Relaxed structures: HfTi2VSi4

In HfTi2VSi4, every Hf atom was replaced by Nb or Ta. Each began in the structure of HfTi2VSi4, and the atoms and the lattice relaxed within its symmetry.

NbTi2VSi4 (Pmmm), relaxed in PBE (VASP):
{"group": "Pmmm", "cell": {"a": 3.523, "b": 4.415, "c": 7.496}, "sites": [["Nb", "1g", 0, 0.5, 0.5], ["Si", "2q", 0, 0, 0.2428], ["Si", "2t", 0.5, 0.5, 0.2416], ["Ti", "1d", 0.5, 0, 0.5], ["Ti", "1e", 0, 0.5, 0], ["V", "1b", 0.5, 0, 0]]}
